Relaxed structures: PtCu2

One point defect at a time was put into PtCu2: Pt-on-Cu antisite; Pt vacancy. The perfect cell has 27 atoms. Its lattice was held, and the atoms relaxed.

PtCu2 (I4/mmm), relaxed in r2SCAN (VASP):
{"group": "I4/mmm", "cell": {"a": 2.784, "c": 9.907}, "sites": [["Cu", "4e", 0, 0, 0.3259], ["Pt", "2a", 0, 0, 0]]}

A neutral Pt-on-Cu antisite in PtCu2 (I4/mmm), 27-atom cell, relaxed in r2SCAN (VASP):
{"group": "I4mm", "cell": {"a": 8.353, "c": 9.907}, "sites": [["Cu", "2a", 0, 0, 0.3065], ["Cu", "8c", 0.1588, 0.1588, 0.8385], ["Cu", "8c", 0.1806, 0.1806, 0.1792], ["Cu", "8d", 0, 0.3183, 0.671], ["Cu", "8d", 0, 0.3461, 0.32], ["Pt", "2a", 0, 0, 0.0278], ["Pt", "2a", 0, 0, 0.6697], ["Pt", "8c", 0.1667, 0.1667, 0.4819], ["Pt", "8d", 0, 0.3354, 0.0084]]}

A neutral Pt-on-Cu antisite in PtCu2 (I4/mmm), 27-atom cell, relaxed in PBEsol (VASP):
{"group": "I4mm", "cell": {"a": 8.268, "c": 9.962}, "sites": [["Cu", "2a", 0, 0, 0.3072], ["Cu", "8c", 0.1586, 0.1586, 0.838], ["Cu", "8c", 0.1803, 0.1803, 0.1789], ["Cu", "8d", 0, 0.319, 0.6707], ["Cu", "8d", 0, 0.3457, 0.3209], ["Pt", "2a", 0, 0, 0.0272], ["Pt", "2a", 0, 0, 0.6686], ["Pt", "8c", 0.1668, 0.1668, 0.4828], ["Pt", "8d", 0, 0.335, 0.0079]]}

A neutral Pt vacancy in PtCu2 (I4/mmm), 27-atom cell, relaxed in r2SCAN (VASP):
{"group": "C2/m", "cell": {"a": 9.907, "b": 11.813, "c": 7.709, "beta": 129.99}, "sites": [["Cu", "4i", 0.0348, 0.5, 0.198], ["Cu", "4i", 0.1498, 0, 0.467], ["Cu", "4i", 0.1795, 0, 0.1679], ["Cu", "8j", 0.0069, 0.1519, 0.8456], ["Cu", "8j", 0.156, 0.319, 0.1781], ["Cu", "8j", 0.1804, 0.3421, 0.5217], ["Pt", "4h", 0, 0.1706, 0.5], ["Pt", "4i", 0.1988, 0, 0.8402], ["Pt", "8j", 0.147, 0.3342, 0.8307]]}

A neutral Pt vacancy in PtCu2 (I4/mmm), 27-atom cell, relaxed in PBEsol (VASP):
{"group": "C2/m", "cell": {"a": 9.962, "b": 11.693, "c": 7.681, "beta": 130.43}, "sites": [["Cu", "4i", 0.0297, 0.5, 0.1933], ["Cu", "4i", 0.1537, 0, 0.4722], ["Cu", "4i", 0.1778, 0, 0.1684], ["Cu", "8j", 0.0042, 0.1541, 0.8429], ["Cu", "8j", 0.157, 0.3214, 0.1764], ["Cu", "8j", 0.1778, 0.341, 0.5178], ["Pt", "4h", 0, 0.17, 0.5], ["Pt", "4i", 0.1934, 0, 0.8391], ["Pt", "8j", 0.1508, 0.3342, 0.8313]]}
